Relaxed structures: Al5P4As

One point defect at a time was put into Al5P4As: Al vacancy (site 2 of 5); P-on-Al antisite (site 2 of 5); Al vacancy (site 3 of 5). The perfect cell has 70 atoms. Its lattice was held, and the atoms relaxed.

A neutral Al vacancy (site 2 of 5) in Al5P4As (R3m), 70-atom cell, spin-polarized, relaxed in PBE:
{"group": "R3", "cell": {"a": 10.385, "c": 48.073}, "sites": [["Al", "3a", 0, 0, 0.0861], ["Al", "3a", 0, 0, 0.284], ["Al", "3a", 0, 0, 0.4856], ["Al", "3a", 0, 0, 0.8849], ["Al", "9b", 0.0475, 0.238, 0.5516], ["Al", "9b", 0.0476, 0.2388, 0.7529], ["Al", "9b", 0.0477, 0.2377, 0.1523], ["Al", "9b", 0.0483, 0.239, 0.9506], ["Al", "9b", 0.058, 0.2476, 0.3537], ["Al", "9b", 0.1415, 0.7224, 0.687], ["Al", "9b", 0.142, 0.7133, 0.8851], ["Al", "9b", 0.1425, 0.7141, 0.0862], ["Al", "9b", 0.1426, 0.7143, 0.4856], ["Al", "9b", 0.1447, 0.7135, 0.2851], ["As", "3a", 0, 0, 0.3356], ["As", "9b", 0.054, 0.242, 0.0021], ["As", "9b", 0.1666, 0.706, 0.3366], ["P", "3a", 0, 0, 0.1358], ["P", "3a", 0, 0, 0.5353], ["P", "3a", 0, 0, 0.7384], ["P", "3a", 0, 0, 0.9346], ["P", "9b", 0.0468, 0.2376, 0.202], ["P", "9b", 0.0473, 0.238, 0.6012], ["P", "9b", 0.0476, 0.238, 0.8028], ["P", "9b", 0.0478, 0.238, 0.4033], ["P", "9b", 0.141, 0.7123, 0.9348], ["P", "9b", 0.1428, 0.7144, 0.5353], ["P", "9b", 0.143, 0.7146, 0.1359], ["P", "9b", 0.1431, 0.7146, 0.7366]]}

A neutral P-on-Al antisite (site 2 of 5) in Al5P4As (R3m), 70-atom cell, relaxed in PBE:
{"group": "R3", "cell": {"a": 10.385, "c": 48.073}, "sites": [["Al", "3a", 0, 0, 0.0864], ["Al", "3a", 0, 0, 0.2842], ["Al", "3a", 0, 0, 0.4855], ["Al", "3a", 0, 0, 0.8848], ["Al", "9b", 0.0473, 0.2371, 0.7542], ["Al", "9b", 0.0476, 0.2384, 0.5512], ["Al", "9b", 0.0482, 0.2381, 0.9507], ["Al", "9b", 0.0483, 0.2399, 0.3543], ["Al", "9b", 0.0494, 0.238, 0.1526], ["Al", "9b", 0.1428, 0.7144, 0.0864], ["Al", "9b", 0.1431, 0.7142, 0.2829], ["Al", "9b", 0.1431, 0.7142, 0.4857], ["Al", "9b", 0.1439, 0.7156, 0.8848], ["Al", "9b", 0.1455, 0.719, 0.6876], ["As", "3a", 0, 0, 0.3358], ["As", "9b", 0.0517, 0.2396, 0.0022], ["As", "9b", 0.1434, 0.7137, 0.3341], ["P", "3a", 0, 0, 0.1361], ["P", "3a", 0, 0, 0.5352], ["P", "3a", 0, 0, 0.6867], ["P", "3a", 0, 0, 0.7409], ["P", "3a", 0, 0, 0.9345], ["P", "9b", 0.0478, 0.2391, 0.6008], ["P", "9b", 0.0481, 0.2406, 0.8036], ["P", "9b", 0.0481, 0.2393, 0.4038], ["P", "9b", 0.0491, 0.2381, 0.2021], ["P", "9b", 0.1423, 0.7136, 0.136], ["P", "9b", 0.1427, 0.7139, 0.5353], ["P", "9b", 0.1431, 0.7157, 0.7371], ["P", "9b", 0.1439, 0.715, 0.9344]]}

A neutral Al vacancy (site 3 of 5) in Al5P4As (R3m), 70-atom cell, spin-polarized, relaxed in PBE:
{"group": "R3", "cell": {"a": 10.385, "c": 48.073}, "sites": [["Al", "3a", 0, 0, 0.2], ["Al", "3a", 0, 0, 0.402], ["Al", "3a", 0, 0, 0.5991], ["Al", "3a", 0, 0, 0.9984], ["Al", "9b", 0.0473, 0.2366, 0.866], ["Al", "9b", 0.0474, 0.2381, 0.2657], ["Al", "9b", 0.0477, 0.238, 0.0686], ["Al", "9b", 0.0478, 0.2383, 0.6649], ["Al", "9b", 0.0484, 0.2396, 0.4676], ["Al", "9b", 0.1423, 0.7137, 0.9983], ["Al", "9b", 0.1423, 0.7152, 0.801], ["Al", "9b", 0.1426, 0.714, 0.2], ["Al", "9b", 0.143, 0.7141, 0.599], ["Al", "9b", 0.1446, 0.7138, 0.4023], ["As", "3a", 0, 0, 0.0498], ["As", "9b", 0.0476, 0.2383, 0.7164], ["As", "9b", 0.1425, 0.7139, 0.05], ["P", "3a", 0, 0, 0.2497], ["P", "3a", 0, 0, 0.4514], ["P", "3a", 0, 0, 0.6488], ["P", "3a", 0, 0, 0.85], ["P", "9b", 0.0471, 0.238, 0.3155], ["P", "9b", 0.0471, 0.2377, 0.5172], ["P", "9b", 0.0474, 0.2376, 0.916], ["P", "9b", 0.0479, 0.2381, 0.118], ["P", "9b", 0.1405, 0.7149, 0.4513], ["P", "9b", 0.1428, 0.7142, 0.2496], ["P", "9b", 0.1429, 0.7142, 0.6488], ["P", "9b", 0.1431, 0.7142, 0.8505]]}
